Relaxed structures: Zn2PBr

Shear strain was applied to Zn2PBr between [11-20] and [1-100]. The strain is the decrease of the right angle between them, in hundredths of a radian. Indices refer to the conventional cell of the ordered crystal (R3m). Only the atoms relaxed in the strained cells.

Zn2PBr (R3m), +1.12% shear strain between [11-20] and [1-100], relaxed in PBE+D3(BJ) (VASP):
4
Lattice="2.0118 3.4623 0 1.9732 -3.4399 0 -1.986 1.1392 -6.7819" pbc="T T T"
Zn 2.007 1.161 -6.345
P 1.996 1.162 -4.094
Zn -0.001 2.301 -3.965
Br 1.995 -1.139 -0.855

Zn2PBr (R3m), +2.25% shear strain between [11-20] and [1-100], relaxed in PBE+D3(BJ) (VASP):
4
Lattice="2.0313 3.4735 0 1.9537 -3.4287 0 -1.9795 1.1279 -6.7819" pbc="T T T"
Zn 2.024 1.174 -6.345
P 1.998 1.172 -4.095
Zn -0.003 2.3 -3.964
Br 1.998 -1.128 -0.855

Zn2PBr (R3m), +3.38% shear strain between [11-20] and [1-100], relaxed in PBE+D3(BJ) (VASP):
4
Lattice="2.0508 3.4848 0 1.9342 -3.4174 0 -1.973 1.1167 -6.7819" pbc="T T T"
Zn 2.037 1.185 -6.345
P 2.002 1.184 -4.095
Zn -0.003 2.301 -3.964
Br 1.999 -1.118 -0.856
